Relaxed structures: Mn2FeCoAl8

In Mn2FeCoAl8, every Mn atom was replaced by Ti, Cr or Hf. Each began in the structure of Mn2FeCoAl8, and the atoms and the lattice relaxed within its symmetry.

Mn2FeCoAl8 (I4/mmm), spin-polarized, relaxed in AM05 (VASP):
{"group": "I4/mmm", "cell": {"a": 4.24, "c": 17.009}, "sites": [["Al", "4e", 0, 0, 0.172], ["Al", "4e", 0, 0, 0.3263], ["Al", "8g", 0, 0.5, 0.0762], ["Co", "2b", 0, 0, 0.5], ["Fe", "2a", 0, 0, 0], ["Mn", "4d", 0, 0.5, 0.25]]}

Mn2FeCoAl8 (I4/mmm), spin-polarized, relaxed in MS0 (VASP) (doubtful):
{"group": "I4/mmm", "cell": {"a": 4.261, "c": 17.177}, "sites": [["Al", "4e", 0, 0, 0.172], ["Al", "4e", 0, 0, 0.3262], ["Al", "8g", 0, 0.5, 0.0745], ["Co", "2b", 0, 0, 0.5], ["Fe", "2a", 0, 0, 0], ["Mn", "4d", 0, 0.5, 0.25]]}

Mn2FeCoAl8 (I4/mmm), spin-polarized, relaxed in HISS (our DFT code) (doubtful):
{"group": "I4/mmm", "cell": {"a": 4.241, "c": 17.209}, "sites": [["Al", "4e", 0, 0, 0.1714], ["Al", "4e", 0, 0, 0.3265], ["Al", "8g", 0, 0.5, 0.0735], ["Co", "2b", 0, 0, 0.5], ["Fe", "2a", 0, 0, 0], ["Mn", "4d", 0, 0.5, 0.25]]}

Ti2FeCoAl8 (I4/mmm), spin-polarized, relaxed in AM05 (VASP):
{"group": "I4/mmm", "cell": {"a": 4.222, "c": 19.022}, "sites": [["Al", "4e", 0, 0, 0.1569], ["Al", "4e", 0, 0, 0.3417], ["Al", "8g", 0, 0.5, 0.0678], ["Co", "2b", 0, 0, 0.5], ["Fe", "2a", 0, 0, 0], ["Ti", "4d", 0, 0.5, 0.25]]}

Ti2FeCoAl8 (I4/mmm), spin-polarized, relaxed in r2SCAN (our DFT code):
{"group": "I4/mmm", "cell": {"a": 4.241, "c": 19.052}, "sites": [["Al", "4e", 0, 0, 0.156], ["Al", "4e", 0, 0, 0.3428], ["Al", "8g", 0, 0.5, 0.0673], ["Co", "2b", 0, 0, 0.5], ["Fe", "2a", 0, 0, 0], ["Ti", "4d", 0, 0.5, 0.25]]}

Ti2FeCoAl8 (I4/mmm), spin-polarized, relaxed in HISS (our DFT code):
{"group": "I4/mmm", "cell": {"a": 4.195, "c": 19.63}, "sites": [["Al", "4e", 0, 0, 0.157], ["Al", "4e", 0, 0, 0.342], ["Al", "8g", 0, 0.5, 0.0656], ["Co", "2b", 0, 0, 0.5], ["Fe", "2a", 0, 0, 0], ["Ti", "4d", 0, 0.5, 0.25]]}

Cr2FeCoAl8 (I4/mmm), spin-polarized, not the ground state, relaxed in AM05 (VASP):
{"group": "I4/mmm", "cell": {"a": 4.261, "c": 17.375}, "sites": [["Al", "4e", 0, 0, 0.1684], ["Al", "4e", 0, 0, 0.3299], ["Al", "8g", 0, 0.5, 0.0746], ["Co", "2b", 0, 0, 0.5], ["Cr", "4d", 0, 0.5, 0.25], ["Fe", "2a", 0, 0, 0]]}

Cr2FeCoAl8 (I4/mmm), spin-polarized, not the ground state, relaxed in HISS (our DFT code) (doubtful):
{"group": "I4/mmm", "cell": {"a": 4.278, "c": 17.588}, "sites": [["Al", "4e", 0, 0, 0.1665], ["Al", "4e", 0, 0, 0.3326], ["Al", "8g", 0, 0.5, 0.0719], ["Co", "2b", 0, 0, 0.5], ["Cr", "4d", 0, 0.5, 0.25], ["Fe", "2a", 0, 0, 0]]}

Hf2FeCoAl8 (I4/mmm), spin-polarized, relaxed in AM05 (VASP):
{"group": "I4/mmm", "cell": {"a": 4.293, "c": 19.463}, "sites": [["Al", "4e", 0, 0, 0.1497], ["Al", "4e", 0, 0, 0.349], ["Al", "8g", 0, 0.5, 0.0656], ["Co", "2b", 0, 0, 0.5], ["Fe", "2a", 0, 0, 0], ["Hf", "4d", 0, 0.5, 0.25]]}

Hf2FeCoAl8 (I4/mmm), spin-polarized, relaxed in r2SCAN (our DFT code):
{"group": "I4/mmm", "cell": {"a": 4.317, "c": 19.481}, "sites": [["Al", "4e", 0, 0, 0.149], ["Al", "4e", 0, 0, 0.3499], ["Al", "8g", 0, 0.5, 0.0652], ["Co", "2b", 0, 0, 0.5], ["Fe", "2a", 0, 0, 0], ["Hf", "4d", 0, 0.5, 0.25]]}

Hf2FeCoAl8 (I4/mmm), spin-polarized, relaxed in MS0 (VASP):
{"group": "I4/mmm", "cell": {"a": 4.304, "c": 19.721}, "sites": [["Al", "4e", 0, 0, 0.1506], ["Al", "4e", 0, 0, 0.3483], ["Al", "8g", 0, 0.5, 0.0646], ["Co", "2b", 0, 0, 0.5], ["Fe", "2a", 0, 0, 0], ["Hf", "4d", 0, 0.5, 0.25]]}

Hf2FeCoAl8 (I4/mmm), spin-polarized, relaxed in HSE06 (our DFT code):
{"group": "I4/mmm", "cell": {"a": 4.323, "c": 19.733}, "sites": [["Al", "4e", 0, 0, 0.1496], ["Al", "4e", 0, 0, 0.3492], ["Al", "8g", 0, 0.5, 0.0644], ["Co", "2b", 0, 0, 0.5], ["Fe", "2a", 0, 0, 0], ["Hf", "4d", 0, 0.5, 0.25]]}

Hf2FeCoAl8 (I4/mmm), spin-polarized, relaxed in HISS (our DFT code):
{"group": "I4/mmm", "cell": {"a": 4.299, "c": 19.862}, "sites": [["Al", "4e", 0, 0, 0.1501], ["Al", "4e", 0, 0, 0.3488], ["Al", "8g", 0, 0.5, 0.064], ["Co", "2b", 0, 0, 0.5], ["Fe", "2a", 0, 0, 0], ["Hf", "4d", 0, 0.5, 0.25]]}

Ti2FeCoAl8 (I4/mmm), held on the lattice of Mn2FeCoAl8, spin-polarized, relaxed in PBEsol (our DFT code):
{"group": "I4/mmm", "cell": {"a": 4.247, "c": 16.978}, "sites": [["Al", "4e", 0, 0, 0.1574], ["Al", "4e", 0, 0, 0.3413], ["Al", "8g", 0, 0.5, 0.0727], ["Co", "2b", 0, 0, 0.5], ["Fe", "2a", 0, 0, 0], ["Ti", "4d", 0, 0.5, 0.25]]}

Ti2FeCoAl8 (I4/mmm), held on the lattice of Mn2FeCoAl8, spin-polarized, relaxed in AM05 (VASP):
{"group": "I4/mmm", "cell": {"a": 4.24, "c": 17.007}, "sites": [["Al", "4e", 0, 0, 0.1575], ["Al", "4e", 0, 0, 0.3412], ["Al", "8g", 0, 0.5, 0.0727], ["Co", "2b", 0, 0, 0.5], ["Fe", "2a", 0, 0, 0], ["Ti", "4d", 0, 0.5, 0.25]]}

Ti2FeCoAl8 (I4/mmm), held on the lattice of Mn2FeCoAl8, spin-polarized, relaxed in r2SCAN (our DFT code):
{"group": "I4/mmm", "cell": {"a": 4.29, "c": 17.322}, "sites": [["Al", "4e", 0, 0, 0.1564], ["Al", "4e", 0, 0, 0.3426], ["Al", "8g", 0, 0.5, 0.0715], ["Co", "2b", 0, 0, 0.5], ["Fe", "2a", 0, 0, 0], ["Ti", "4d", 0, 0.5, 0.25]]}

Ti2FeCoAl8 (I4/mmm), held on the lattice of Mn2FeCoAl8, spin-polarized, relaxed in HISS (our DFT code):
{"group": "I4/mmm", "cell": {"a": 4.242, "c": 17.204}, "sites": [["Al", "4e", 0, 0, 0.1569], ["Al", "4e", 0, 0, 0.342], ["Al", "8g", 0, 0.5, 0.0707], ["Co", "2b", 0, 0, 0.5], ["Fe", "2a", 0, 0, 0], ["Ti", "4d", 0, 0.5, 0.25]]}
